Monoclinic CrFePt2 from first principles

CrFePt2 was derived from CrFeIr2 (Pmm2) by replacing Ir by Pt, then rearranging the Cr and Fe atoms into a pattern of space group C2/m.

How was it computed?
Structure relaxed by PBEsol in the program VASP. Also run on that structure: r2SCAN (VASP). Relaxed separately: the machine-learned potential PET-OMat-S.

Computing times, on virtual CPUs of a shared Intel Xeon server
Method | k-points | One run
PBEsol (VASP) | 6×6×6 | not given
r2SCAN (VASP) | 6×6×6 | not given
TM (VASP) | 6×6×6 | not given
PET-OMat-S | n/a | under 1 s on 1 CPU
PBEsol+DMFT (w2dynamics) | 6×6×6 | 17 min on 16 CPUs
One run is the wall time to compute the 16-atom cell from scratch, at fixed geometry with those k-points, plus any analysis of its bands, orbitals and charges, which differs between methods. DMFT's k-points and times are for primitive cells, which can have fewer atoms, and one run covers its bands and all the iterations of its loop.

The spins were started parallel, and another order may lie lower.

Where are the atoms?
The crystal is monoclinic (C2/m). Its primitive cell in extended XYZ format, in Å:
16
Lattice="0 4.2378 4.6197 0 -4.2924 4.6699 5.3111 -4.2651 0.0251" pbc="T T T"
Cr 0.03 -4.241 4.637
Cr 2.625 -4.241 4.637
Cr 0.03 -2.22 6.122
Cr 2.625 -2.22 6.122
Fe 5.304 -4.281 4.639
Fe 2.663 -0.016 4.614
Fe 5.304 -2.179 6.12
Fe 2.663 -2.152 1.476
Pt 1.328 -0.021 2.198
Pt 3.982 -4.321 6.884
Pt 1.328 -0.063 6.871
Pt 3.985 -4.294 2.239
Pt 1.328 2.132 3.839
Pt 3.985 -6.405 3.901
Pt 1.328 -2.147 3.892
Pt 3.982 -2.14 3.876

What does the calculation predict?
Method | Formation energy (eV/atom) | Spin moment per atom (μB) | Volume per atom (Å³) | Bulk modulus (GPa)
PBEsol | −0.168 | 0.64 | 13.15 | n/a
PET-OMat-S | −0.191 | n/a | 13.31 | 238
r2SCAN | n/a | 1.50 | n/a | n/a

It has no band gap in PBEsol, and the states at the Fermi level are mainly Cr d, Fe d and Pt d. Dynamical mean-field theory (PBEsol+DMFT in w2dynamics; U = 4.5 eV and J = 0.7 eV on Cr d; U = 6.6 eV and J = 0.82 eV on Fe d) describes the paramagnet at 600 K. Such results depend on U and J. The paramagnet is a bad metal, in which d electrons of Fe scatter too strongly to form quasiparticles, so it has no mass enhancement. It has unscreened d moments of up to 2.1 μB.

What is known of its stability?
At 0 K, PET-OMat-S finds no imaginary vibration at the zone centre. In PBEsol another ordering, of space group Pmmn, lies 74 meV/atom lower.